Relaxed structures: Cs3TcO4

In Cs3TcO4, a fraction x of the Cs atoms was replaced by Rb. Every composition used one cell of 8 atoms with 3 of these sites, and the atoms and the lattice relaxed.

Cs3TcO4 (I-42m), unstable to distortion according to a learned potential, relaxed in SG4 (VASP):
{"group": "I-42m", "cell": {"a": 6.654, "c": 8.614}, "sites": [["Cs", "2a", 0, 0, 0], ["Cs", "4d", 0, 0.5, 0.25], ["O", "8i", 0.1823, 0.1823, 0.4351], ["Tc", "2b", 0, 0, 0.5]]}

Cs2RbTcO4 (I-42m), unstable to distortion according to a learned potential, relaxed in PBEsol (VASP):
{"group": "I-42m", "cell": {"a": 6.401, "c": 9.02}, "sites": [["Cs", "4d", 0, 0.5, 0.25], ["O", "8i", 0.1903, 0.1903, 0.4406], ["Rb", "2a", 0, 0, 0], ["Tc", "2b", 0, 0, 0.5]]}

Cs2RbTcO4 (I-42m), unstable to distortion according to a learned potential, relaxed in r2SCAN (VASP):
{"group": "I-42m", "cell": {"a": 6.474, "c": 9.048}, "sites": [["Cs", "4d", 0, 0.5, 0.25], ["O", "8i", 0.1889, 0.1889, 0.4413], ["Rb", "2a", 0, 0, 0], ["Tc", "2b", 0, 0, 0.5]]}

Cs2RbTcO4 (I-42m), unstable to distortion according to a learned potential, relaxed in SG4 (VASP):
{"group": "I-42m", "cell": {"a": 6.418, "c": 9.135}, "sites": [["Cs", "4d", 0, 0.5, 0.25], ["O", "8i", 0.1893, 0.1893, 0.4401], ["Rb", "2a", 0, 0, 0], ["Tc", "2b", 0, 0, 0.5]]}

CsRb2TcO4 (I-42m), relaxed in PBEsol (VASP):
{"group": "I-42m", "cell": {"a": 6.54, "c": 7.969}, "sites": [["Cs", "2a", 0, 0, 0], ["O", "8i", 0.1845, 0.1845, 0.4265], ["Rb", "4d", 0, 0.5, 0.25], ["Tc", "2b", 0, 0, 0.5]]}

CsRb2TcO4 (I-42m), relaxed in r2SCAN (VASP):
{"group": "I-42m", "cell": {"a": 6.629, "c": 7.909}, "sites": [["Cs", "2a", 0, 0, 0], ["O", "8i", 0.1821, 0.1821, 0.424], ["Rb", "4d", 0, 0.5, 0.25], ["Tc", "2b", 0, 0, 0.5]]}

CsRb2TcO4 (I-42m), relaxed in SG4 (VASP):
{"group": "I-42m", "cell": {"a": 6.567, "c": 8.044}, "sites": [["Cs", "2a", 0, 0, 0], ["O", "8i", 0.1836, 0.1836, 0.4267], ["Rb", "4d", 0, 0.5, 0.25], ["Tc", "2b", 0, 0, 0.5]]}

Rb3TcO4 (I-42m), unstable to distortion according to a learned potential, relaxed in PBEsol (VASP):
{"group": "I-42m", "cell": {"a": 6.374, "c": 8.164}, "sites": [["O", "8i", 0.1907, 0.1907, 0.433], ["Rb", "2a", 0, 0, 0], ["Rb", "4d", 0, 0.5, 0.25], ["Tc", "2b", 0, 0, 0.5]]}

Rb3TcO4 (I-42m), unstable to distortion according to a learned potential, relaxed in r2SCAN (VASP):
{"group": "I-42m", "cell": {"a": 6.447, "c": 8.086}, "sites": [["O", "8i", 0.1892, 0.1892, 0.4323], ["Rb", "2a", 0, 0, 0], ["Rb", "4d", 0, 0.5, 0.25], ["Tc", "2b", 0, 0, 0.5]]}

Rb3TcO4 (I-42m), unstable to distortion according to a learned potential, relaxed in SG4 (VASP):
{"group": "I-42m", "cell": {"a": 6.398, "c": 8.265}, "sites": [["O", "8i", 0.1897, 0.1897, 0.4329], ["Rb", "2a", 0, 0, 0], ["Rb", "4d", 0, 0.5, 0.25], ["Tc", "2b", 0, 0, 0.5]]}
